Relaxed structures: Y4ScSe7

In Y4ScSe7, one Se atom in 21 (site 5 of 7) was replaced by P or S. All runs used one cell of 36 atoms, in which the atoms and the lattice relaxed.

Y4ScSe7 (Cm), relaxed in HSE06:
{"group": "Cm", "cell": {"a": 13.143, "b": 3.922, "c": 12.013, "beta": 104.58}, "sites": [["Sc", "2a", 0.1107, 0, 0.4206], ["Se", "2a", 0.0032, 0.5, 0.4904], ["Se", "2a", 0.0374, 0, 0.7808], ["Se", "2a", 0.1617, 0.5, 0.0487], ["Se", "2a", 0.2316, 0.5, 0.3508], ["Se", "2a", 0.2541, 0, 0.6373], ["Se", "2a", 0.3399, 0, 0.9468], ["Se", "2a", 0.464, 0.5, 0.2192], ["Y", "2a", 0.0005, 0, 0.9998], ["Y", "2a", 0.1987, 0.5, 0.8062], ["Y", "2a", 0.3013, 0, 0.1924], ["Y", "2a", 0.3872, 0.5, 0.568]]}

Y4ScSe7 (Cm), relaxed in HSE03:
{"group": "Cm", "cell": {"a": 13.152, "b": 3.924, "c": 12.02, "beta": 104.6}, "sites": [["Sc", "2a", 0.1107, 0, 0.4204], ["Se", "2a", 0.0032, 0.5, 0.4904], ["Se", "2a", 0.0375, 0, 0.7808], ["Se", "2a", 0.1617, 0.5, 0.0487], ["Se", "2a", 0.2316, 0.5, 0.3509], ["Se", "2a", 0.254, 0, 0.6373], ["Se", "2a", 0.3399, 0, 0.9467], ["Se", "2a", 0.4639, 0.5, 0.2192], ["Y", "2a", 0.0005, 0, 0.9997], ["Y", "2a", 0.1988, 0.5, 0.8063], ["Y", "2a", 0.3012, 0, 0.1922], ["Y", "2a", 0.3872, 0.5, 0.5682]]}

P substituting for Se (site 5 of 7) in Y4ScSe7 (Cm), 1 in 21, relaxed in r2SCAN:
36
Lattice="-6.5804 5.9033 0.0081 6.5804 5.9033 -0.0081 3.0434 0 -11.6677" pbc="T T T"
Se 4.968 1.996 -11.09
Se 5.005 5.903 -11.093
Se 4.968 9.81 -11.09
Y -0.053 5.903 -9.651
Y 6.419 3.933 -9.42
Y 6.419 7.874 -9.42
Se 1.918 3.915 -9.099
Se 8.475 5.903 -9.116
Se 1.918 7.892 -9.099
Se -1.55 3.938 -7.56
Se 5.017 5.903 -7.569
Se -1.55 7.869 -7.56
Sc 3.245 3.923 -6.764
Sc -3.329 5.903 -6.774
Sc 3.245 7.883 -6.764
Se 1.585 1.962 -5.966
Se 1.585 9.845 -5.966
Se 1.638 5.903 -5.88
Y -0.171 3.94 -5.019
Y 6.402 5.903 -5.027
Y -0.171 7.867 -5.019
Se 4.466 3.928 -4.234
Se -2.127 5.903 -4.248
Se 4.466 7.878 -4.234
Se 1.169 3.904 -2.558
Se 1.169 7.903 -2.558
Se -5.435 5.903 -2.546
Y 3.158 5.903 -2.293
Y -3.348 3.995 -2.164
Y -3.348 7.812 -2.164
Se -1.952 1.95 -0.614
P -1.932 5.903 -0.646
Se -1.952 9.857 -0.614
Y 0.001 0 0
Y -0.065 4.001 -0.034
Y -0.065 7.806 -0.034

P substituting for Se (site 5 of 7) in Y4ScSe7 (Cm), 1 in 21, relaxed in PBEsol:
36
Lattice="-6.4877 5.8323 0.0096 6.4877 5.8323 -0.0096 3.0033 0 -11.5228" pbc="T T T"
Se 4.916 1.973 -10.959
Se 4.951 5.832 -10.965
Se 4.916 9.691 -10.959
Y -0.07 5.832 -9.492
Y 6.333 3.887 -9.299
Y 6.333 7.777 -9.299
Se 1.907 3.871 -8.968
Se 8.378 5.832 -8.998
Se 1.907 7.793 -8.968
Se -1.52 3.901 -7.493
Se 4.945 5.832 -7.504
Se -1.52 7.764 -7.493
Sc 3.221 3.873 -6.677
Sc -3.269 5.832 -6.685
Sc 3.221 7.792 -6.677
Se 1.566 1.938 -5.9
Se 1.566 9.727 -5.9
Se 1.642 5.832 -5.783
Y -0.172 3.894 -4.962
Y 6.301 5.832 -4.975
Y -0.172 7.77 -4.962
Se 4.397 3.875 -4.163
Se -2.101 5.832 -4.177
Se 4.397 7.79 -4.163
Se 1.132 3.849 -2.527
Se -5.37 5.832 -2.525
Se 1.132 7.815 -2.527
Y 3.106 5.832 -2.282
Y -3.298 3.943 -2.156
Y -3.298 7.722 -2.156
Se -1.946 1.925 -0.598
P -1.922 5.832 -0.633
Se -1.946 9.74 -0.598
Y 0.002 0 -0.005
Y -0.071 3.95 -0.024
Y -0.071 7.714 -0.024

P substituting for Se (site 5 of 7) in Y4ScSe7 (Cm), 1 in 21, relaxed in HSE06:
36
Lattice="-6.5678 5.8904 0.0063 6.5678 5.8904 -0.0063 3.0343 0 -11.6367" pbc="T T T"
Se 4.96 1.993 -11.065
Se 4.999 5.89 -11.07
Se 4.96 9.788 -11.065
Y -0.052 5.89 -9.64
Y 6.405 3.924 -9.403
Y 6.405 7.857 -9.403
Se 1.91 3.906 -9.072
Se 8.453 5.89 -9.089
Se 1.91 7.874 -9.072
Se 5.002 5.89 -7.55
Se -1.552 3.929 -7.541
Se -1.552 7.852 -7.541
Sc -3.324 5.89 -6.756
Sc 3.239 3.915 -6.74
Sc 3.239 7.866 -6.74
Se 1.58 1.958 -5.954
Se 1.58 9.823 -5.954
Se 1.639 5.89 -5.858
Y -0.173 3.931 -5.007
Y 6.387 5.89 -5.014
Y -0.173 7.849 -5.007
Se 4.453 3.92 -4.22
Se -2.127 5.89 -4.24
Se 4.453 7.861 -4.22
Se 1.169 3.893 -2.55
Se 1.169 7.888 -2.55
Se -5.422 5.89 -2.541
Y 3.151 5.89 -2.281
Y -3.341 3.986 -2.154
Y -3.341 7.794 -2.154
Se -1.955 1.945 -0.604
P -1.928 5.89 -0.646
Se -1.955 9.836 -0.604
Y -0.066 3.992 -0.033
Y -6.566 5.89 0.007
Y -0.066 7.788 -0.033

P substituting for Se (site 5 of 7) in Y4ScSe7 (Cm), 1 in 21, relaxed in HSE03:
36
Lattice="-6.571 5.8934 0.0066 6.571 5.8934 -0.0066 3.0364 0 -11.6433" pbc="T T T"
Se 4.963 1.994 -11.071
Se 5.002 5.893 -11.076
Se 4.963 9.793 -11.071
Y -0.051 5.893 -9.648
Y 6.408 3.926 -9.409
Y 6.408 7.861 -9.409
Se 1.911 3.909 -9.078
Se 8.457 5.893 -9.094
Se 1.911 7.878 -9.078
Se 5.005 5.893 -7.554
Se -1.552 3.93 -7.545
Se -1.552 7.857 -7.545
Sc -3.325 5.893 -6.76
Sc 3.241 3.917 -6.745
Sc 3.241 7.87 -6.745
Se 1.581 1.959 -5.957
Se 1.581 9.828 -5.957
Se 1.64 5.893 -5.862
Y -0.174 3.933 -5.008
Y 6.39 5.893 -5.016
Y -0.174 7.854 -5.008
Se 4.456 3.922 -4.223
Se -2.128 5.893 -4.242
Se 4.456 7.865 -4.223
Se 1.17 3.895 -2.552
Se 1.17 7.892 -2.552
Se -5.424 5.893 -2.541
Y 3.152 5.893 -2.282
Y -3.342 3.989 -2.154
Y -3.342 7.798 -2.154
Se -1.956 1.946 -0.604
P -1.928 5.893 -0.647
Se -1.956 9.841 -0.604
Y 0.001 0 0
Y -0.065 3.994 -0.033
Y -0.065 7.793 -0.033

S substituting for Se (site 5 of 7) in Y4ScSe7 (Cm), 1 in 21, relaxed in r2SCAN:
36
Lattice="-6.5682 5.8813 0.0105 6.5682 5.8813 -0.0105 3.0419 0 -11.6617" pbc="T T T"
Se 5.005 1.971 -11.093
Se 5.01 5.881 -11.089
Se 5.005 9.791 -11.093
Y -0.153 5.881 -9.451
Y 6.415 3.921 -9.404
Y 6.415 7.841 -9.404
Se 1.908 3.93 -9.117
Se 8.482 5.881 -9.126
Se 1.908 7.833 -9.117
Se -1.547 3.93 -7.563
Se 5.015 5.881 -7.573
Se -1.547 7.832 -7.563
Sc 3.219 3.919 -6.765
Sc -3.351 5.881 -6.757
Sc 3.219 7.843 -6.765
Se 1.568 1.959 -5.981
Se 1.568 9.804 -5.981
Se 1.601 5.881 -5.925
Y -0.17 3.922 -5.025
Y 6.391 5.881 -5.036
Y -0.17 7.84 -5.025
Se 4.439 3.913 -4.232
Se -2.126 5.881 -4.211
Se 4.439 7.85 -4.232
Se 1.165 3.893 -2.556
Se 1.165 7.869 -2.556
Se -5.403 5.881 -2.547
Y 3.186 5.881 -2.28
Y -3.332 3.958 -2.189
Y -3.332 7.805 -2.189
Se -1.936 1.957 -0.621
S -1.909 5.881 -0.636
Se -1.936 9.806 -0.621
Y -0.03 3.966 -0.026
Y -6.556 5.881 0
Y -0.03 7.797 -0.026

S substituting for Se (site 5 of 7) in Y4ScSe7 (Cm), 1 in 21, relaxed in PBEsol:
36
Lattice="-6.4775 5.8129 0.0126 6.4775 5.8129 -0.0126 3.004 0 -11.5155" pbc="T T T"
Se 4.952 1.955 -10.959
Se 4.963 5.813 -10.955
Se 4.952 9.671 -10.959
Y 6.337 3.877 -9.273
Y -0.145 5.813 -9.341
Y 6.337 7.749 -9.273
Se 1.904 3.889 -8.987
Se 8.391 5.813 -9.008
Se 1.904 7.737 -8.987
Se -1.524 3.889 -7.493
Se 4.941 5.813 -7.505
Se -1.524 7.737 -7.493
Sc 3.198 3.87 -6.674
Sc -3.286 5.813 -6.668
Sc 3.198 7.756 -6.674
Se 1.541 1.935 -5.929
Se 1.541 9.691 -5.929
Se 1.604 5.813 -5.826
Y -0.176 3.879 -4.97
Y 6.288 5.813 -4.982
Y -0.176 7.746 -4.97
Se 4.371 3.861 -4.157
Se 4.371 7.764 -4.157
Se -2.106 5.813 -4.143
Se 1.132 3.837 -2.529
Se -5.34 5.813 -2.525
Se 1.132 7.789 -2.529
Y 3.132 5.813 -2.266
Y -3.281 3.912 -2.167
Y -3.281 7.714 -2.167
Se -1.931 1.93 -0.597
S -1.902 5.813 -0.613
Se -1.931 9.695 -0.597
Y -0.033 3.921 -0.021
Y -6.462 5.813 -0.003
Y -0.033 7.705 -0.021

S substituting for Se (site 5 of 7) in Y4ScSe7 (Cm), 1 in 21, relaxed in HSE06:
36
Lattice="-6.5554 5.8673 0.0065 6.5554 5.8673 -0.0065 3.0289 0 -11.6248" pbc="T T T"
Se 4.993 1.968 -11.063
Se 4.999 5.867 -11.061
Se 4.993 9.767 -11.063
Y 6.396 3.913 -9.377
Y -0.156 5.867 -9.438
Y 6.396 7.822 -9.377
Se 1.896 3.921 -9.085
Se 8.458 5.867 -9.091
Se 1.896 7.814 -9.085
Se 4.999 5.867 -7.551
Se -1.55 3.922 -7.544
Se -1.55 7.812 -7.544
Sc 3.209 3.912 -6.737
Sc -3.348 5.867 -6.735
Sc 3.209 7.822 -6.737
Se 1.561 1.953 -5.967
Se 1.561 9.781 -5.967
Se 1.6 5.867 -5.9
Y -0.169 3.914 -5.013
Y 6.377 5.867 -5.019
Y -0.169 7.82 -5.013
Se 4.426 3.903 -4.215
Se -2.127 5.867 -4.199
Se 4.426 7.832 -4.215
Se 1.164 3.881 -2.547
Se -5.391 5.867 -2.542
Se 1.164 7.854 -2.547
Y 3.176 5.867 -2.27
Y -3.325 3.949 -2.182
Y -3.325 7.786 -2.182
Se -1.94 1.951 -0.61
S -1.911 5.867 -0.627
Se -1.94 9.783 -0.61
Y -0.031 3.957 -0.025
Y -6.543 5.867 -0.004
Y -0.031 7.778 -0.025

S substituting for Se (site 5 of 7) in Y4ScSe7 (Cm), 1 in 21, relaxed in HSE03:
36
Lattice="-6.5597 5.87 0.007 6.5597 5.87 -0.007 3.0319 0 -11.6311" pbc="T T T"
Se 4.996 1.969 -11.069
Se 5.003 5.87 -11.066
Se 4.996 9.771 -11.069
Y 6.4 3.914 -9.384
Y -0.156 5.87 -9.445
Y 6.4 7.826 -9.384
Se 1.897 3.922 -9.09
Se 8.463 5.87 -9.097
Se 1.897 7.818 -9.09
Se 5.002 5.87 -7.554
Se -1.551 3.924 -7.547
Se -1.551 7.816 -7.547
Sc 3.213 3.912 -6.742
Sc -3.35 5.87 -6.739
Sc 3.213 7.828 -6.742
Se 1.563 1.955 -5.97
Se 1.563 9.785 -5.97
Se 1.602 5.87 -5.903
Y -0.17 3.916 -5.014
Y 6.381 5.87 -5.021
Y -0.17 7.824 -5.014
Se 4.43 3.904 -4.218
Se -2.128 5.87 -4.202
Se 4.43 7.836 -4.218
Se 1.166 3.883 -2.548
Se -5.393 5.87 -2.543
Se 1.166 7.857 -2.548
Y 3.179 5.87 -2.271
Y -3.326 3.951 -2.181
Y -3.326 7.789 -2.181
Se -1.941 1.952 -0.611
S -1.912 5.87 -0.627
Se -1.941 9.788 -0.611
Y -0.032 3.959 -0.025
Y -6.548 5.87 -0.003
Y -0.032 7.781 -0.025
